Relaxed structures: NiSn2

In NiSn2, a fraction x of the Sn atoms was replaced by Ge. Every composition used one cell of 12 atoms with 8 of these sites, and the atoms and the lattice relaxed.

NiSn2 (Fm-3m), relaxed in optPBE-vdW (VASP):
{"group": "Fm-3m", "cell": {"a": 6.337}, "sites": [["Ni", "4a", 0, 0, 0], ["Sn", "8c", 0.25, 0.25, 0.25]]}

NiSn2 (Fm-3m), relaxed in AM05 (VASP):
{"group": "Fm-3m", "cell": {"a": 6.19}, "sites": [["Ni", "4a", 0, 0, 0], ["Sn", "8c", 0.25, 0.25, 0.25]]}

NiSn2 (Fm-3m), relaxed in HISS (our DFT code):
{"group": "Fm-3m", "cell": {"a": 6.169}, "sites": [["Ni", "4a", 0, 0, 0], ["Sn", "8c", 0.25, 0.25, 0.25]]}

Ni4Sn5Ge3 (P-43m), relaxed in PBEsol (our DFT code):
{"group": "P-43m", "cell": {"a": 6.015}, "sites": [["Ge", "3d", 0, 0, 0.5], ["Ni", "4e", 0.2455, 0.2455, 0.2455], ["Sn", "1a", 0, 0, 0], ["Sn", "1b", 0.5, 0.5, 0.5], ["Sn", "3c", 0, 0.5, 0.5]]}

Ni4Sn5Ge3 (P-43m), relaxed in AM05 (VASP):
{"group": "P-43m", "cell": {"a": 6.01}, "sites": [["Ge", "3d", 0, 0, 0.5], ["Ni", "4e", 0.2456, 0.2456, 0.2456], ["Sn", "1a", 0, 0, 0], ["Sn", "1b", 0.5, 0.5, 0.5], ["Sn", "3c", 0, 0.5, 0.5]]}

Ni4Sn5Ge3 (P-43m), relaxed in HSE06 (our DFT code):
{"group": "P-43m", "cell": {"a": 6.025}, "sites": [["Ge", "3d", 0, 0, 0.5], ["Ni", "4e", 0.246, 0.246, 0.246], ["Sn", "1a", 0, 0, 0], ["Sn", "1b", 0.5, 0.5, 0.5], ["Sn", "3c", 0, 0.5, 0.5]]}

Ni4Sn5Ge3 (P-43m), relaxed in LDA (CP2K):
{"group": "P-43m", "cell": {"a": 5.953}, "sites": [["Ge", "3d", 0, 0, 0.5], ["Ni", "4e", 0.245, 0.245, 0.245], ["Sn", "1a", 0, 0, 0], ["Sn", "1b", 0.5, 0.5, 0.5], ["Sn", "3c", 0, 0.5, 0.5]]}

NiSnGe (F-43m), relaxed in AM05 (VASP):
{"group": "F-43m", "cell": {"a": 5.945}, "sites": [["Ge", "4c", 0.25, 0.25, 0.25], ["Ni", "4a", 0, 0, 0], ["Sn", "4d", 0.25, 0.25, 0.75]]}

NiSnGe (F-43m), relaxed in r2SCAN+rVV10 (our DFT code):
{"group": "F-43m", "cell": {"a": 5.944}, "sites": [["Ge", "4c", 0.25, 0.25, 0.25], ["Ni", "4a", 0, 0, 0], ["Sn", "4d", 0.25, 0.25, 0.75]]}

NiSnGe (F-43m), relaxed in HSE06 (our DFT code):
{"group": "F-43m", "cell": {"a": 5.959}, "sites": [["Ge", "4c", 0.25, 0.25, 0.25], ["Ni", "4a", 0, 0, 0], ["Sn", "4d", 0.25, 0.25, 0.75]]}

NiSnGe (F-43m), relaxed in HISS (our DFT code):
{"group": "F-43m", "cell": {"a": 5.918}, "sites": [["Ge", "4c", 0.25, 0.25, 0.25], ["Ni", "4a", 0, 0, 0], ["Sn", "4d", 0.25, 0.25, 0.75]]}

NiSnGe (F-43m), relaxed in LDA (CP2K):
{"group": "F-43m", "cell": {"a": 5.89}, "sites": [["Ge", "4c", 0.25, 0.25, 0.25], ["Ni", "4a", 0, 0, 0], ["Sn", "4d", 0.25, 0.25, 0.75]]}

Ni2SnGe3 (Pn-3m), relaxed in PBEsol (our DFT code):
{"group": "Pn-3m", "origin": 2, "cell": {"a": 5.819}, "sites": [["Ge", "6d", 0.25, 0.25, 0.75], ["Ni", "4c", 0, 0, 0.5], ["Sn", "2a", 0.25, 0.25, 0.25]]}

Ni2SnGe3 (Pn-3m), relaxed in AM05 (VASP):
{"group": "Pn-3m", "origin": 2, "cell": {"a": 5.817}, "sites": [["Ge", "6d", 0.25, 0.25, 0.75], ["Ni", "4c", 0, 0, 0.5], ["Sn", "2a", 0.25, 0.25, 0.25]]}

Ni2SnGe3 (Pn-3m), relaxed in HSE06 (our DFT code):
{"group": "Pn-3m", "origin": 2, "cell": {"a": 5.826}, "sites": [["Ge", "6d", 0.25, 0.25, 0.75], ["Ni", "4c", 0, 0, 0.5], ["Sn", "2a", 0.25, 0.25, 0.25]]}

Ni2SnGe3 (Pn-3m), relaxed in LDA (CP2K):
{"group": "Pn-3m", "origin": 2, "cell": {"a": 5.758}, "sites": [["Ge", "6d", 0.25, 0.25, 0.75], ["Ni", "4c", 0, 0, 0.5], ["Sn", "2a", 0.25, 0.25, 0.25]]}

NiGe2 (Fm-3m), relaxed in optPBE-vdW (VASP):
{"group": "Fm-3m", "cell": {"a": 5.789}, "sites": [["Ge", "8c", 0.25, 0.25, 0.25], ["Ni", "4a", 0, 0, 0]]}

NiGe2 (Fm-3m), relaxed in AM05 (VASP):
{"group": "Fm-3m", "cell": {"a": 5.674}, "sites": [["Ge", "8c", 0.25, 0.25, 0.25], ["Ni", "4a", 0, 0, 0]]}

NiGe2 (Fm-3m), relaxed in r2SCAN+rVV10 (our DFT code):
{"group": "Fm-3m", "cell": {"a": 5.664}, "sites": [["Ge", "8c", 0.25, 0.25, 0.25], ["Ni", "4a", 0, 0, 0]]}
